Relaxed structures: SiC

In SiC, every Si atom was replaced by Ge or Sn. Each began in the structure of SiC, and the atoms and the lattice relaxed within its symmetry.

GeC (P63mc), held on the lattice of SiC, relaxed in PBE:
{"group": "P6_3mc", "cell": {"a": 3.092, "c": 5.074}, "sites": [["C", "2b", "1/3", "2/3", 0.8748], ["Ge", "2b", "1/3", "2/3", 0.5002]]}
